Relaxed structures: Fe6Pt5Ni

Films of Fe6Pt5Ni with (001) faces were cut to different thicknesses. Each has the bulk's composition, and bare surfaces. Indices refer to the conventional cell of the ordered crystal (Immm). On the tetragonal axes of the simpler crystal in which Ni and Pt aren't told apart, (001) is of the type {110}. The in-plane lattice was held at the bulk's, and all atoms relaxed.

The (001) surface of Fe6Pt5Ni (Immm), 5.6 Å film, spin-polarized, relaxed in r2SCAN:
12
Lattice="3.8118 0 0 0 7.4186 0 0 0 16.7943" pbc="T T F"
Pt 1.906 0 6.49
Fe 0 1.932 6.548
Fe 0 5.486 6.548
Pt 1.906 3.709 6.611
Pt 0 0 8.397
Fe 1.906 1.861 8.397
Ni 0 3.709 8.397
Fe 1.906 5.558 8.397
Fe 0 1.932 10.246
Pt 1.906 3.709 10.184
Fe 0 5.486 10.246
Pt 1.906 0 10.304

The (001) surface of Fe6Pt5Ni (Immm), 5.6 Å film, spin-polarized, relaxed in PBEsol:
12
Lattice="3.7441 0 0 0 7.4177 0 0 0 16.7943" pbc="T T F"
Pt 1.872 0 6.518
Fe 0 1.91 6.639
Pt 1.872 3.709 6.636
Fe 0 5.507 6.639
Pt 0 0 8.397
Fe 1.872 1.872 8.397
Ni 0 3.709 8.397
Fe 1.872 5.546 8.397
Fe 0 1.91 10.155
Pt 1.872 3.709 10.158
Fe 0 5.507 10.155
Pt 1.872 0 10.276

The (001) surface of Fe6Pt5Ni (Immm), 11.2 Å film, spin-polarized, relaxed in r2SCAN:
24
Lattice="3.8118 0 0 0 7.4186 0 0 0 22.415" pbc="T T F"
Pt 1.906 0 6.433
Fe 0 1.952 6.502
Fe 0 5.466 6.502
Pt 1.906 3.709 6.569
Pt 0 0 8.314
Fe 1.906 1.874 8.344
Fe 1.906 5.545 8.344
Ni 0 3.709 8.36
Fe 0 1.872 10.203
Pt 1.906 3.709 10.191
Fe 0 5.547 10.203
Pt 1.906 0 10.273
Pt 0 3.709 12.142
Pt 0 0 12.224
Fe 1.906 1.837 12.212
Fe 1.906 5.581 12.212
Ni 1.906 0 14.055
Fe 0 1.835 14.071
Pt 1.906 3.709 14.101
Fe 0 5.583 14.071
Pt 0 0 15.846
Fe 1.906 1.757 15.913
Fe 1.906 5.662 15.913
Pt 0 3.709 15.983

The (001) surface of Fe6Pt5Ni (Immm), 11.2 Å film, spin-polarized, relaxed in PBEsol:
24
Lattice="3.7441 0 0 0 7.4177 0 0 0 22.415" pbc="T T F"
Pt 1.872 0 6.519
Pt 1.872 3.709 6.642
Fe 0 1.919 6.663
Fe 0 5.498 6.663
Pt 0 0 8.386
Fe 1.872 1.88 8.388
Ni 0 3.709 8.42
Fe 1.872 5.538 8.388
Fe 0 1.873 10.244
Pt 1.872 3.709 10.205
Fe 0 5.545 10.244
Pt 1.872 0 10.289
Pt 0 3.709 12.126
Pt 0 0 12.21
Fe 1.872 1.836 12.171
Fe 1.872 5.582 12.171
Ni 1.872 0 13.995
Fe 0 1.829 14.027
Pt 1.872 3.709 14.029
Fe 0 5.589 14.027
Pt 0 0 15.773
Fe 1.872 1.79 15.752
Fe 1.872 5.628 15.752
Pt 0 3.709 15.896

The (001) surface of Fe6Pt5Ni (Immm), 16.9 Å film, spin-polarized, relaxed in r2SCAN:
36
Lattice="3.8118 0 0 0 7.4186 0 0 0 28.0357" pbc="T T F"
Pt 1.906 0 6.383
Fe 0 1.949 6.467
Pt 1.906 3.709 6.519
Fe 0 5.47 6.467
Pt 0 0 8.268
Fe 1.906 1.872 8.286
Ni 0 3.709 8.31
Fe 1.906 5.547 8.286
Pt 1.906 3.709 10.13
Pt 1.906 0 10.219
Fe 0 1.871 10.167
Fe 0 5.548 10.167
Fe 1.906 1.834 12.149
Pt 0 3.709 12.083
Fe 1.906 5.585 12.149
Pt 0 0 12.177
Ni 1.906 0 14.018
Fe 0 1.824 14.018
Pt 1.906 3.709 14.018
Fe 0 5.594 14.018
Pt 0 0 15.859
Fe 1.906 1.834 15.887
Fe 1.906 5.585 15.887
Pt 0 3.709 15.952
Pt 1.906 0 17.817
Fe 0 1.871 17.869
Pt 1.906 3.709 17.906
Fe 0 5.548 17.869
Fe 1.906 1.872 19.749
Ni 0 3.709 19.726
Fe 1.906 5.547 19.749
Pt 0 0 19.768
Pt 1.906 3.709 21.517
Fe 0 1.949 21.569
Fe 0 5.47 21.569
Pt 1.906 0 21.653

The (001) surface of Fe6Pt5Ni (Immm), 16.9 Å film, spin-polarized, relaxed in PBEsol:
36
Lattice="3.7441 0 0 0 7.4177 0 0 0 28.0357" pbc="T T F"
Pt 1.872 0 6.501
Fe 0 1.916 6.636
Pt 1.872 3.709 6.623
Fe 0 5.502 6.636
Pt 0 0 8.375
Fe 1.872 1.879 8.375
Ni 0 3.709 8.401
Fe 1.872 5.538 8.375
Fe 0 1.873 10.239
Pt 1.872 3.709 10.191
Fe 0 5.544 10.239
Pt 1.872 0 10.283
Pt 0 3.709 12.117
Pt 0 0 12.212
Fe 1.872 1.834 12.178
Fe 1.872 5.584 12.178
Ni 1.872 0 14.018
Fe 0 1.824 14.018
Pt 1.872 3.709 14.018
Fe 0 5.594 14.018
Pt 0 0 15.824
Fe 1.872 1.834 15.858
Pt 0 3.709 15.919
Fe 1.872 5.584 15.858
Pt 1.872 0 17.753
Fe 0 1.873 17.797
Pt 1.872 3.709 17.845
Fe 0 5.544 17.797
Ni 0 3.709 19.635
Pt 0 0 19.66
Fe 1.872 1.879 19.66
Fe 1.872 5.538 19.66
Fe 0 1.916 21.4
Pt 1.872 3.709 21.413
Fe 0 5.502 21.4
Pt 1.872 0 21.534
